Relaxed structures: Mo2RhNi

Films of Mo2RhNi with (110) faces were cut to different thicknesses. Each has the bulk's composition, and bare surfaces. Indices refer to the conventional cell of the ordered crystal (Pmmm). On the tetragonal axes of the simpler crystal in which Ni and Rh aren't told apart, (110) is of the type {101}. The in-plane lattice was held at the bulk's, and all atoms relaxed.

Mo2RhNi (Pmmm), relaxed in r2SCAN+rVV10:
{"group": "Pmmm", "cell": {"a": 2.677, "b": 3.853, "c": 5.287}, "sites": [["Mo", "2q", 0, 0, 0.2439], ["Ni", "1f", 0.5, 0.5, 0], ["Rh", "1h", 0.5, 0.5, 0.5]]}

The (110) surface of Mo2RhNi (Pmmm), 4.4 Å film, relaxed in r2SCAN:
8
Lattice="5.3 0 0 0 4.7052 0 0 0 15.193" pbc="T T F"
Rh 2.65 1.119 6.24
Ni 0 1.061 6.328
Mo 1.305 3.41 6.774
Mo 3.995 3.41 6.774
Mo 1.305 1.399 8.419
Mo 3.995 1.399 8.419
Ni 0 3.748 8.865
Rh 2.65 3.69 8.953

The (110) surface of Mo2RhNi (Pmmm), 4.4 Å film, relaxed in PBEsol:
8
Lattice="5.2772 0 0 0 4.6789 0 0 0 15.193" pbc="T T F"
Rh 2.639 1.112 6.249
Ni 0 1.058 6.333
Mo 1.305 3.4 6.773
Mo 3.972 3.4 6.773
Mo 1.305 1.382 8.42
Mo 3.972 1.382 8.42
Ni 0 3.723 8.86
Rh 2.639 3.67 8.944

The (110) surface of Mo2RhNi (Pmmm), 4.4 Å film, relaxed in r2SCAN+rVV10:
8
Lattice="5.2871 0 0 0 4.6922 0 0 0 15.193" pbc="T T F"
Rh 2.644 1.116 6.24
Ni 0 1.059 6.327
Mo 1.303 3.404 6.774
Mo 3.984 3.404 6.774
Mo 1.303 1.391 8.419
Mo 3.984 1.391 8.419
Ni 0 3.736 8.866
Rh 2.644 3.68 8.953

The (110) surface of Mo2RhNi (Pmmm), 6.6 Å film, relaxed in r2SCAN:
12
Lattice="5.3 0 0 0 4.7052 0 0 0 17.386" pbc="T T F"
Rh 2.65 0.935 6.516
Ni 0 0.871 6.582
Mo 1.237 3.23 6.572
Mo 4.063 3.23 6.572
Mo 1.29 1.637 8.693
Mo 4.01 1.637 8.693
Ni 0 3.99 8.693
Rh 2.65 3.99 8.693
Mo 1.237 0.045 10.814
Mo 4.063 0.045 10.814
Ni 0 2.404 10.804
Rh 2.65 2.34 10.87

The (110) surface of Mo2RhNi (Pmmm), 6.6 Å film, relaxed in PBEsol:
12
Lattice="5.2772 0 0 0 4.6789 0 0 0 17.386" pbc="T T F"
Rh 2.639 0.927 6.527
Ni 0 0.871 6.591
Mo 1.25 3.211 6.58
Mo 4.027 3.211 6.58
Mo 1.289 1.628 8.693
Mo 3.988 1.628 8.693
Ni 0 3.968 8.693
Rh 2.639 3.968 8.693
Mo 1.25 0.046 10.806
Mo 4.027 0.046 10.806
Ni 0 2.386 10.795
Rh 2.639 2.329 10.859

The (110) surface of Mo2RhNi (Pmmm), 6.6 Å film, relaxed in r2SCAN+rVV10:
12
Lattice="5.2871 0 0 0 4.6922 0 0 0 17.386" pbc="T T F"
Rh 2.644 0.93 6.519
Ni 0 0.868 6.586
Mo 1.239 3.222 6.572
Mo 4.048 3.222 6.572
Mo 1.287 1.633 8.693
Mo 4 1.633 8.693
Ni 0 3.979 8.693
Rh 2.644 3.979 8.693
Mo 1.239 0.044 10.814
Mo 4.048 0.044 10.814
Ni 0 2.398 10.8
Rh 2.644 2.335 10.867

The (110) surface of Mo2RhNi (Pmmm), 8.8 Å film, relaxed in r2SCAN:
16
Lattice="5.3 0 0 0 4.7052 0 0 0 19.5791" pbc="T T F"
Rh 2.65 0.899 6.495
Ni 0 0.835 6.593
Mo 1.272 3.198 6.576
Mo 4.028 3.198 6.576
Mo 1.296 1.641 8.628
Mo 4.004 1.641 8.628
Ni 0 3.964 8.727
Rh 2.65 3.971 8.688
Ni 0 2.482 10.852
Rh 2.65 2.476 10.891
Mo 1.296 0.1 10.951
Mo 4.004 0.1 10.951
Ni 0 0.906 12.986
Mo 1.272 3.248 13.003
Mo 4.028 3.248 13.003
Rh 2.65 0.842 13.084

The (110) surface of Mo2RhNi (Pmmm), 8.8 Å film, relaxed in PBEsol:
16
Lattice="5.2772 0 0 0 4.6789 0 0 0 19.5791" pbc="T T F"
Rh 2.639 0.897 6.517
Ni 0 0.839 6.609
Mo 1.28 3.184 6.586
Mo 3.997 3.184 6.586
Mo 1.295 1.629 8.64
Mo 3.982 1.629 8.64
Ni 0 3.94 8.727
Rh 2.639 3.948 8.696
Mo 1.295 0.103 10.939
Mo 3.982 0.103 10.939
Ni 0 2.47 10.852
Rh 2.639 2.463 10.883
Ni 0 0.892 12.97
Mo 1.28 3.226 12.993
Mo 3.997 3.226 12.993
Rh 2.639 0.834 13.062

The (110) surface of Mo2RhNi (Pmmm), 8.8 Å film, relaxed in r2SCAN+rVV10:
16
Lattice="5.2871 0 0 0 4.6922 0 0 0 19.5791" pbc="T T F"
Rh 2.644 0.895 6.502
Ni 0 0.832 6.6
Mo 1.272 3.19 6.579
Mo 4.015 3.19 6.579
Mo 1.293 1.635 8.633
Mo 3.994 1.635 8.633
Ni 0 3.953 8.73
Rh 2.644 3.96 8.692
Ni 0 2.476 10.849
Mo 1.293 0.101 10.946
Mo 3.994 0.101 10.946
Rh 2.644 2.468 10.887
Ni 0 0.904 12.979
Mo 1.272 3.239 13
Mo 4.015 3.239 13
Rh 2.644 0.841 13.077

The (110) surface of Mo2RhNi (Pmmm), 11.0 Å film, relaxed in r2SCAN:
20
Lattice="5.3 0 0 0 4.7052 0 0 0 21.7721" pbc="T T F"
Rh 2.65 0.912 6.491
Ni 0 0.852 6.576
Mo 1.256 3.211 6.572
Mo 4.044 3.211 6.572
Mo 1.29 1.638 8.646
Mo 4.01 1.638 8.646
Ni 0 3.958 8.722
Rh 2.65 3.972 8.676
Mo 1.278 0.104 10.886
Mo 4.022 0.104 10.886
Ni 0 2.456 10.886
Rh 2.65 2.456 10.886
Ni 0 0.955 13.05
Rh 2.65 0.94 13.096
Mo 1.29 3.275 13.127
Mo 4.01 3.275 13.127
Mo 1.256 1.701 15.2
Mo 4.044 1.701 15.2
Ni 0 4.061 15.196
Rh 2.65 4 15.281

The (110) surface of Mo2RhNi (Pmmm), 11.0 Å film, relaxed in PBEsol:
20
Lattice="5.2772 0 0 0 4.6789 0 0 0 21.7721" pbc="T T F"
Rh 2.639 0.905 6.517
Ni 0 0.851 6.6
Mo 1.266 3.191 6.588
Mo 4.011 3.191 6.588
Mo 1.292 1.626 8.661
Mo 3.985 1.626 8.661
Ni 0 3.932 8.726
Rh 2.639 3.948 8.69
Mo 1.279 0.103 10.886
Mo 3.998 0.103 10.886
Ni 0 2.442 10.886
Rh 2.639 2.442 10.886
Ni 0 0.953 13.046
Rh 2.639 0.937 13.082
Mo 1.292 3.259 13.111
Mo 3.985 3.259 13.111
Mo 1.266 1.694 15.184
Mo 4.011 1.694 15.184
Ni 0 4.034 15.173
Rh 2.639 3.98 15.255

The (110) surface of Mo2RhNi (Pmmm), 11.0 Å film, relaxed in r2SCAN+rVV10:
20
Lattice="5.2871 0 0 0 4.6922 0 0 0 21.7721" pbc="T T F"
Rh 2.644 0.907 6.5
Ni 0 0.848 6.586
Mo 1.257 3.202 6.577
Mo 4.031 3.202 6.577
Mo 1.288 1.632 8.653
Mo 3.999 1.632 8.653
Ni 0 3.947 8.727
Rh 2.644 3.961 8.682
Mo 1.276 0.103 10.886
Mo 4.011 0.103 10.886
Ni 0 2.449 10.886
Rh 2.644 2.449 10.886
Ni 0 0.952 13.046
Rh 2.644 0.938 13.09
Mo 1.288 3.266 13.119
Mo 3.999 3.266 13.119
Mo 1.257 1.696 15.195
Mo 4.031 1.696 15.195
Ni 0 4.051 15.186
Rh 2.644 3.991 15.272
